Relaxed structures: Ag3AsO3

In Ag3AsO3, every As atom was replaced by P, Sb or Bi. Each began in the structure of Ag3AsO3, and the atoms and the lattice relaxed within its symmetry.

Ag3PO3 (R3c), held on the lattice of Ag3AsO3, relaxed in PBEsol (VASP):
{"group": "R3c", "cell": {"a": 8.004, "c": 10.413}, "sites": [["Ag", "18b", 0.0135, 0.2057, 0.6796], ["O", "18b", 0.0749, 0.2088, 0.9495], ["P", "6a", 0, 0, 0.3945]]}
